Relaxed structures: In2AlAs3

In In2AlAs3, one Al atom in 5 was replaced by Ge, Cd or Hg. All runs used one cell of 30 atoms, in which the atoms and the lattice relaxed.

In2AlAs3 (Cm), relaxed in r2SCAN (VASP):
{"group": "Cm", "cell": {"a": 7.292, "b": 12.638, "c": 4.207, "beta": 125.23}, "sites": [["Al", "2a", 0.2505, 0, 0.7506], ["As", "2a", 0.0264, 0, 0.0264], ["As", "4b", 0.4862, 0.159, 0.9861], ["In", "4b", 0.2504, 0.3359, 0.7504]]}

Ge substituting for Al in In2AlAs3 (Cm), 1 in 5, relaxed in r2SCAN (VASP):
30
Lattice="6.3313 6.3491 2.9884 6.3313 -6.3491 2.9884 8.4465 0 -5.9869" pbc="T T T"
As 10.549 -2.015 -2.917
As 14.779 -2.017 -2.916
As 10.549 2.015 -2.917
As 14.779 2.017 -2.916
In 10.564 -4.244 -1.492
In 14.763 -4.248 -1.497
Al 6.336 0 -1.499
Al 10.549 0 -1.511
Al 14.764 0 -1.52
In 10.564 4.244 -1.492
In 14.763 4.248 -1.497
As 4.226 0 -0.163
As 8.446 0 -0.165
As 12.663 0 -0.179
As 16.862 0 -0.136
As 8.449 -4.332 0.078
As 12.666 -4.329 0.09
As 8.449 4.332 0.078
As 12.666 4.329 0.09
In 4.216 -2.066 1.505
In 8.426 -2.079 1.476
In 12.684 -2.07 1.476
In 4.216 2.066 1.505
In 8.426 2.079 1.476
In 12.684 2.07 1.476
As 10.554 -2.042 3.053
As 10.554 2.042 3.053
Ge 10.554 0 4.471
Al 14.792 0 4.463
As 12.697 0 5.846

Ge substituting for Al in In2AlAs3 (Cm), 1 in 5, relaxed in PBEsol (GPAW):
30
Lattice="6.3095 6.3355 2.9768 6.3095 -6.3355 2.9768 8.4169 0 -5.9625" pbc="T T T"
As 10.508 -2.016 -2.913
As 14.731 -2.023 -2.91
As 10.508 2.016 -2.913
As 14.731 2.023 -2.91
In 10.533 -4.231 -1.491
In 14.702 -4.237 -1.489
Al 6.308 0 -1.488
Al 10.517 0 -1.504
Al 14.725 0 -1.518
In 10.533 4.231 -1.491
In 14.702 4.237 -1.489
As 8.418 0 -0.155
As 12.63 0 -0.169
As 4.202 0 -0.15
As 16.822 0 -0.129
As 8.426 -4.314 0.073
As 12.618 -4.308 0.094
As 8.426 4.314 0.073
As 12.618 4.308 0.094
In 4.201 -2.062 1.501
In 8.399 -2.074 1.468
In 12.642 -2.062 1.475
In 4.201 2.062 1.501
In 8.399 2.074 1.468
In 12.642 2.062 1.475
As 10.518 -2.043 3.042
As 10.518 2.043 3.042
Ge 10.516 0 4.448
Al 14.73 0 4.445
As 12.631 0 5.83

Cd substituting for Al in In2AlAs3 (Cm), 1 in 5, relaxed in r2SCAN (VASP):
30
Lattice="6.355 6.3533 2.9897 6.355 -6.3533 2.9897 8.4628 0 -5.957" pbc="T T T"
As 10.609 -2.037 -2.867
As 14.809 -2.014 -2.883
As 10.609 2.037 -2.867
As 14.809 2.014 -2.883
In 10.564 -4.276 -1.456
In 14.875 -4.258 -1.478
Al 2.169 0 -1.479
Al 6.383 0 -1.499
Al 10.562 0 -1.484
Al 14.762 0 -1.455
In 10.564 4.276 -1.456
In 14.875 4.258 -1.478
As 4.284 0 -0.165
As 0.151 0 -0.085
As 8.466 0 -0.135
As 12.65 0 -0.137
As 16.791 0 -0.068
As 12.729 -4.354 0.056
As 8.426 -4.341 0.083
As 8.426 4.341 0.083
As 12.729 4.354 0.056
In 4.242 -2.073 1.477
In 8.458 -2.105 1.491
In 12.685 -2.112 1.471
In 4.242 2.073 1.477
In 8.458 2.105 1.491
In 12.685 2.112 1.471
As 10.576 -2.116 3.007
As 10.576 2.116 3.007
Cd 10.604 0 4.548

Cd substituting for Al in In2AlAs3 (Cm), 1 in 5, relaxed in PBEsol (GPAW):
30
Lattice="6.3321 6.3319 2.9762 6.3321 -6.3319 2.9762 8.4316 0 -5.9285" pbc="T T T"
As 10.571 -2.04 -2.859
As 14.755 -2.016 -2.874
As 10.571 2.04 -2.859
As 14.755 2.016 -2.874
In 10.525 -4.263 -1.45
In 14.82 -4.244 -1.471
Al 2.156 0 -1.47
Al 6.359 0 -1.487
Al 10.523 0 -1.477
In 14.82 4.244 -1.471
In 10.525 4.263 -1.45
Al 14.714 0 -1.445
As 4.265 0 -0.152
As 0.127 0 -0.085
As 8.437 0 -0.12
As 12.606 0 -0.124
As 16.755 0 -0.07
As 8.394 -4.318 0.077
As 12.681 -4.332 0.052
As 8.394 4.318 0.077
As 12.681 4.332 0.052
In 4.227 -2.071 1.469
In 8.431 -2.101 1.486
In 12.636 -2.108 1.466
In 4.227 2.071 1.469
In 8.431 2.101 1.486
In 12.636 2.108 1.466
As 10.538 -2.098 3.002
As 10.538 2.098 3.002
Cd 10.567 0 4.522

Hg substituting for Al in In2AlAs3 (Cm), 1 in 5, relaxed in r2SCAN (VASP):
30
Lattice="6.3521 6.352 2.9916 6.3521 -6.352 2.9916 8.46 0 -5.963" pbc="T T T"
As 10.604 -2.035 -2.871
As 14.804 -2.014 -2.888
As 10.604 2.035 -2.871
As 14.804 2.014 -2.888
In 10.563 -4.272 -1.46
In 14.864 -4.253 -1.478
Al 2.168 0 -1.489
Al 6.379 0 -1.501
Al 10.558 0 -1.487
Al 14.756 0 -1.464
In 10.563 4.272 -1.46
In 14.864 4.253 -1.478
As 4.28 0 -0.167
As 0.155 0 -0.079
As 8.463 0 -0.138
As 12.647 0 -0.139
As 16.785 0 -0.068
As 12.722 -4.353 0.057
As 8.425 -4.339 0.081
As 8.425 4.339 0.081
As 12.722 4.353 0.057
In 4.239 -2.07 1.481
In 8.452 -2.102 1.489
In 12.682 -2.109 1.471
In 4.239 2.07 1.481
In 8.452 2.102 1.489
In 12.682 2.109 1.471
As 10.571 -2.117 3.008
As 10.571 2.117 3.008
Hg 10.605 0 4.564
